Relaxed structures: Mg3Zn5Se4Te4

In Mg3Zn5Se4Te4, one Zn atom in 10 (site 1 of 5) was replaced by Li or Cd. All runs used one cell of 32 atoms, in which the atoms and the lattice relaxed.

Li substituting for Zn (site 1 of 5) in Mg3Zn5Se4Te4 (Pm), 1 in 10, relaxed in r2SCAN:
32
Lattice="0 -8.304 0 10.199 0 -0.057 -0.5507 4.152 10.2427" pbc="T T T"
Zn 4.077 0 0.607
Zn 4.075 -4.152 0.655
Te 9.952 -6.234 1.424
Te 9.952 -2.07 1.424
Zn 8.334 -4.152 1.647
Li 8.172 0 1.798
Te 3.968 -6.237 2.243
Te 3.968 -2.067 2.243
Mg 1.573 -6.218 3.584
Mg 1.573 -2.086 3.584
Se 7.306 -4.152 3.929
Se 7.245 0 4.086
Mg 5.826 -6.235 4.355
Mg 5.826 -2.069 4.355
Se 1.367 -4.152 5.077
Se 1.353 0 5.063
Mg 9.122 -4.152 5.741
Mg 9.108 0 5.777
Se 4.44 -2.084 6.603
Se 4.44 2.084 6.603
Zn 3.045 -4.152 6.923
Zn 3.05 0 6.879
Te 8.699 -2.088 7.52
Te 8.699 2.088 7.52
Zn 6.188 -2.103 8.343
Zn 6.188 2.103 8.343
Se 1.812 -4.152 9.088
Se 1.859 0 9.073
Zn 0.449 -2.06 9.399
Zn 0.449 2.06 9.399
Te 5.944 -4.152 9.932
Te 5.966 0 9.94

Li substituting for Zn (site 1 of 5) in Mg3Zn5Se4Te4 (Pm), 1 in 10, relaxed in PBEsol:
32
Lattice="0 -8.2335 0 10.1376 0 -0.0598 -0.5505 4.1168 10.2006" pbc="T T T"
Zn 4.048 -4.117 0.646
Zn 4.051 0 0.591
Te 9.879 -6.2 1.407
Te 9.879 -2.034 1.407
Zn 8.292 -4.117 1.622
Li 8.112 0 1.78
Te 3.954 -6.187 2.22
Te 3.954 -2.046 2.22
Mg 1.564 -6.164 3.555
Mg 1.564 -2.069 3.555
Se 7.271 -4.117 3.886
Se 7.211 0 4.053
Mg 5.785 -6.178 4.344
Mg 5.785 -2.055 4.344
Se 1.375 -4.117 5.068
Se 1.362 0 5.051
Mg 9.069 -4.117 5.706
Mg 9.062 0 5.747
Se 4.405 -2.066 6.587
Se 4.405 2.066 6.587
Zn 3.024 -4.117 6.91
Zn 3.029 0 6.864
Te 8.638 -2.071 7.502
Te 8.638 2.071 7.502
Zn 6.143 -2.082 8.31
Zn 6.143 2.082 8.31
Se 1.838 0 9.039
Se 1.79 -4.117 9.051
Zn 0.439 -2.04 9.367
Zn 0.439 2.04 9.367
Te 5.91 -4.117 9.892
Te 5.926 0 9.899

Cd substituting for Zn (site 1 of 5) in Mg3Zn5Se4Te4 (Pm), 1 in 10, relaxed in r2SCAN:
32
Lattice="0 -8.5372 0 10.1439 0 -0.0338 -0.5249 4.2686 10.1565" pbc="T T T"
Zn 4.051 -4.269 0.674
Zn 4.005 0 0.684
Te 9.925 -6.312 1.462
Te 9.925 -2.225 1.462
Zn 8.273 -4.269 1.653
Cd 8.244 0 1.658
Te 3.963 -6.401 2.214
Te 3.963 -2.137 2.214
Mg 1.605 -6.388 3.607
Mg 1.605 -2.149 3.607
Se 7.246 -4.269 3.936
Se 7.169 0 4.102
Mg 5.79 -6.382 4.335
Mg 5.79 -2.156 4.335
Se 1.388 -4.269 5.033
Se 1.37 0 4.995
Mg 9.083 -4.269 5.743
Mg 9.09 0 5.793
Se 4.406 -2.136 6.574
Se 4.406 2.136 6.574
Zn 3.051 0 6.835
Zn 3.047 -4.269 6.89
Te 8.685 -2.147 7.432
Te 8.685 2.147 7.432
Zn 6.184 -2.111 8.307
Zn 6.184 2.111 8.307
Se 1.794 -4.269 9.044
Se 1.847 0 9.014
Zn 0.466 -2.116 9.288
Zn 0.466 2.116 9.288
Te 5.855 -4.269 9.744
Te 5.963 0 9.848

Cd substituting for Zn (site 1 of 5) in Mg3Zn5Se4Te4 (Pm), 1 in 10, relaxed in PBEsol:
32
Lattice="0 -8.4866 0 10.0778 0 -0.037 -0.525 4.2433 10.103" pbc="T T T"
Zn 4.017 -4.243 0.662
Zn 3.975 0 0.675
Te 9.854 -6.273 1.444
Te 9.854 -2.214 1.444
Zn 8.212 -4.243 1.627
Cd 8.194 0 1.64
Te 3.945 -6.362 2.186
Te 3.945 -2.125 2.186
Mg 1.6 -6.349 3.584
Mg 1.6 -2.138 3.584
Se 7.203 -4.243 3.893
Se 7.127 0 4.06
Mg 5.749 -6.342 4.317
Mg 5.749 -2.145 4.317
Se 1.397 -4.243 5.019
Se 1.379 0 4.977
Mg 9.027 -4.243 5.703
Mg 9.036 0 5.758
Se 4.366 -2.124 6.553
Se 4.366 2.124 6.553
Zn 3.032 0 6.812
Zn 3.03 -4.243 6.872
Te 8.618 -2.137 7.397
Te 8.618 2.137 7.397
Zn 6.139 -2.099 8.266
Zn 6.139 2.099 8.266
Se 1.768 -4.243 9
Se 1.818 0 8.967
Zn 0.456 -2.104 9.24
Zn 0.456 2.104 9.24
Te 5.813 -4.243 9.694
Te 5.914 0 9.79
